Relaxed structures: LaCuO3

In LaCuO3, one Cu atom in 8 was replaced by Ni or Hg. All runs used one cell of 40 atoms, in which the atoms and the lattice relaxed.

Ni substituting for Cu in LaCuO3 (R-3c), 1 in 8, relaxed in r2SCAN:
{"group": "R-3", "cell": {"a": 10.959, "c": 13.17}, "sites": [["Cu", "3b", 0, 0, 0.5], ["Cu", "9d", 0, 0.5, 0.5], ["Cu", "9e", 0, 0.5, 0], ["La", "6c", 0, 0, 0.2476], ["La", "18f", 0.0016, 0.5, 0.2507], ["Ni", "3a", 0, 0, 0], ["O", "18f", 0.0007, 0.7732, 0.2485], ["O", "18f", 0.0023, 0.7285, 0.7486], ["O", "18f", 0.0521, 0.8915, 0.9186], ["O", "18f", 0.0626, 0.1669, 0.4169]]}

Ni substituting for Cu in LaCuO3 (R-3c), 1 in 8, relaxed in PBEsol:
{"group": "R-3", "cell": {"a": 10.922, "c": 13.044}, "sites": [["Cu", "3b", 0, 0, 0.5], ["Cu", "9d", 0, 0.5, 0.5], ["Cu", "9e", 0, 0.5, 0], ["La", "6c", 0, 0, 0.2478], ["La", "18f", 0.0014, 0.4998, 0.2506], ["Ni", "3a", 0, 0, 0], ["O", "18f", 0.0002, 0.7749, 0.2488], ["O", "18f", 0.0016, 0.7263, 0.749], ["O", "18f", 0.0514, 0.8901, 0.9183], ["O", "18f", 0.0601, 0.167, 0.4169]]}

Ni substituting for Cu in LaCuO3 (R-3c), 1 in 8, relaxed in HSE06 (doubtful: the cells may differ in a second way, such as a distortion that only some of them made, so their differences needn't come from the stated change):
{"group": "R-3", "cell": {"a": 11.043, "c": 13.114}, "sites": [["Cu", "3b", 0, 0, 0.5], ["Cu", "9d", 0, 0.5, 0.5], ["Cu", "9e", 0, 0.5, 0], ["La", "6c", 0, 0, 0.2421], ["La", "18f", 0.0059, 0.5016, 0.2523], ["Ni", "3a", 0, 0, 0], ["O", "18f", 0.0066, 0.2824, 0.2535], ["O", "18f", 0.0144, 0.2278, 0.7576], ["O", "18f", 0.0387, 0.8835, 0.9203], ["O", "18f", 0.063, 0.1712, 0.4145]]}

Hg substituting for Cu in LaCuO3 (R-3c), 1 in 8, relaxed in r2SCAN:
{"group": "R-3", "cell": {"a": 11.137, "c": 13.278}, "sites": [["Cu", "3b", 0, 0, 0.5], ["Cu", "9d", 0, 0.5, 0.5], ["Cu", "9e", 0, 0.5, 0], ["Hg", "3a", 0, 0, 0], ["La", "6c", 0, 0, 0.2509], ["La", "18f", 0.0117, 0.5036, 0.2512], ["O", "18f", 0.0056, 0.7247, 0.7397], ["O", "18f", 0.0091, 0.7851, 0.2425], ["O", "18f", 0.0487, 0.866, 0.9121], ["O", "18f", 0.0671, 0.1659, 0.4167]]}

Hg substituting for Cu in LaCuO3 (R-3c), 1 in 8, relaxed in PBEsol:
{"group": "R-3", "cell": {"a": 11.099, "c": 13.145}, "sites": [["Cu", "3b", 0, 0, 0.5], ["Cu", "9d", 0, 0.5, 0.5], ["Cu", "9e", 0, 0.5, 0], ["Hg", "3a", 0, 0, 0], ["La", "6c", 0, 0, 0.2512], ["La", "18f", 0.0123, 0.5032, 0.2516], ["O", "18f", 0.0067, 0.7243, 0.7399], ["O", "18f", 0.0088, 0.7863, 0.2427], ["O", "18f", 0.0461, 0.8643, 0.9128], ["O", "18f", 0.0658, 0.1658, 0.4165]]}

Hg substituting for Cu in LaCuO3 (R-3c), 1 in 8, relaxed in HSE06 (doubtful: the cells may differ in a second way, such as a distortion that only some of them made, so their differences needn't come from the stated change):
{"group": "R-3", "cell": {"a": 11.271, "c": 13.172}, "sites": [["Cu", "3b", 0, 0, 0.5], ["Cu", "9d", 0, 0.5, 0.5], ["Cu", "9e", 0, 0.5, 0], ["Hg", "3a", 0, 0, 0], ["La", "6c", 0, 0, 0.2541], ["La", "18f", 0.008, 0.504, 0.2517], ["O", "18f", 0.0003, 0.2102, 0.7677], ["O", "18f", 0.0165, 0.2935, 0.2612], ["O", "18f", 0.0536, 0.1587, 0.4148], ["O", "18f", 0.0552, 0.8576, 0.9212]]}
